Tetragonal Li2CuPS4 from first principles

Li2CuPS4 was derived from Ag2CuPS4 (I-4) by replacing Ag by Li.

Method
The geometry is from r2SCAN (our DFT code, 500 eV cutoff) under symmetry constraints. Single-point runs followed with the hybrid HSE06 (VASP) and RPA@r2SCAN (VASP). Values from PBEsol (our DFT code) follow a separate relaxation.

Computing times, on virtual CPUs of a shared AMD EPYC server
Method | k-points | One run
r2SCAN (our DFT code) | 6×6×6 | 62 s on 1 CPU
PBEsol (our DFT code) | 6×6×6 | 29 s on 1 CPU
SCAN+rVV10 (VASP) | 6×6×6 | not given
DD-RSH-CAM (VASP) | 3×3×3 | not given
HSE06 (VASP) | 3×3×3 | not given
RPA@r2SCAN (VASP) | n/a | not given
One run is the wall time to compute the 8-atom cell from scratch, at fixed geometry with those k-points, plus any analysis of its bands, orbitals and charges, which differs between methods. One run of DD-RSH-CAM (VASP) leaves out the run for its permittivity. Semilocal runs correct the energies, forces and stresses of HSE06 (VASP) for a coarse k-mesh, and a single run's time leaves them out. The RPA's time for a cell covers about twenty starts of its program, on the primitive cell and several k-meshes, which count as one run.

The formation energy's elemental references include orthorhombic P and the S8 molecule. The RPA's numerical error is about 5 meV per atom in a crystal with a clear gap and 15 in one without, or at times three times that, so it doesn't resolve smaller differences. The HSE06 k-mesh is coarse, which can put its gap about 0.05 eV off.

Structure
The crystal is tetragonal (I-4). Its primitive cell in extended XYZ format, in Å:
8
Lattice="-2.757 2.757 4.901 2.757 -2.757 4.901 2.757 2.757 -4.901" pbc="T T T"
P 0 2.757 2.451
S 1.517 -1.146 6.167
S 1.611 1.24 -1.266
S 1.24 3.903 1.266
S 1.146 1.517 3.635
Cu 0 0 4.901
Li 0 0 0
Li 2.757 0 2.451

Li has 4 S at 2.39 to 2.51 Å; Cu has 4 S at 2.28 Å; P has 4 S at 2.06 Å.

Properties
Band gap (eV): r2SCAN gives 2.39, HSE06 gives 3.38, PBEsol gives 2.06
Formation energy (eV/atom): r2SCAN gives −0.864, PBEsol gives −0.757, RPA@r2SCAN gives −0.923
Volume per atom (Å³): r2SCAN gives 18.63, PBEsol gives 18.25
Mean static permittivity: r2SCAN gives 7.6, PBEsol gives 8.3
Bulk modulus (GPa): PBEsol gives 48
Harmonic-mean electron mass (m_e): r2SCAN gives 1.259, PBEsol gives 1.236

In r2SCAN the gap is direct; the valence edge is mainly S p and Cu d; the conduction edge is mainly S p and P s.

Stability
At 0 K, r2SCAN finds no imaginary vibration at the zone centre.